Relaxed structures: BiSb3SeTe5

In BiSb3SeTe5, every Sb atom was replaced by Sc, As or In. Each began in the structure of BiSb3SeTe5, and the atoms and the lattice relaxed within its symmetry.

BiAs3SeTe5 (Cm), held on the lattice of BiSb3SeTe5, relaxed in PBE+D3(BJ):
{"group": "Cm", "cell": {"a": 15.138, "b": 4.216, "c": 9.616, "beta": 94.74}, "sites": [["As", "2a", 0.0326, 0, 0.7873], ["As", "2a", 0.2639, 0.5, 0.8265], ["As", "2a", 0.4631, 0.5, 0.2117], ["Bi", "2a", 0.2216, 0, 0.1849], ["Se", "2a", 0.1437, 0.5, 0.9818], ["Te", "2a", 0.059, 0.5, 0.3388], ["Te", "2a", 0.1793, 0, 0.6506], ["Te", "2a", 0.3267, 0.5, 0.3739], ["Te", "2a", 0.3658, 0, 0.9942], ["Te", "2a", 0.4443, 0, 0.6503]]}
